Computed properties of Sc2Ag4MgAl (P4/mmm)

This crystal was derived from ScAg2Al (Fm-3m) by making a 1 + 1 superlattice of Al and Mg (001) planes.

We optimised the atoms and lattice with plane-wave PBEsol in Quantum ESPRESSO, keeping the symmetry. For comparison we relaxed it with the machine-learned potential PET-OMAD-S.

Computing times, on virtual CPUs of a shared server
Method | k-points | One run
PBEsol (Quantum ESPRESSO) | 8×8×6 | 2.4 min on 8 CPUs
r2SCAN+rVV10 (VASP) | 8×8×6 | not given
PET-OMAD-S | n/a | under 1 s on 1 CPU
One run is the wall time to compute the 8-atom cell from scratch, at fixed geometry with those k-points, plus any analysis of its bands, orbitals and charges, which differs between methods.

The density of states is a broadened average over interpolated bands, and can be 20% or more from the value at the Fermi level itself.

data_Sc2Ag4MgAl
_symmetry_space_group_name_H-M 'P4/mmm'
_symmetry_Int_Tables_number 123
_cell_length_a 4.615
_cell_length_b 4.615
_cell_length_c 6.687
_cell_angle_alpha 90
_cell_angle_beta 90
_cell_angle_gamma 90
loop_
_atom_site_label
_atom_site_fract_x
_atom_site_fract_y
_atom_site_fract_z
Mg1 0 0 0
Al1 0.5 0.5 0.5
Sc1 0.5 0.5 0
Sc2 0 0 0.5
Ag1 0 0.5 0.2572

At 0 K, PET-OMAD-S finds no imaginary vibration in a supercell of 64 atoms.

Formation energy (eV/atom): PBEsol gives −0.338, PET-OMAD-S gives −0.325
Volume per atom (Å³): PBEsol gives 17.80, PET-OMAD-S gives 17.79
Bulk modulus (GPa): PET-OMAD-S gives 87
Density of states within 0.4 eV of E_F (states/eV per atom): PBEsol gives 0.51

It has no band gap in PBEsol.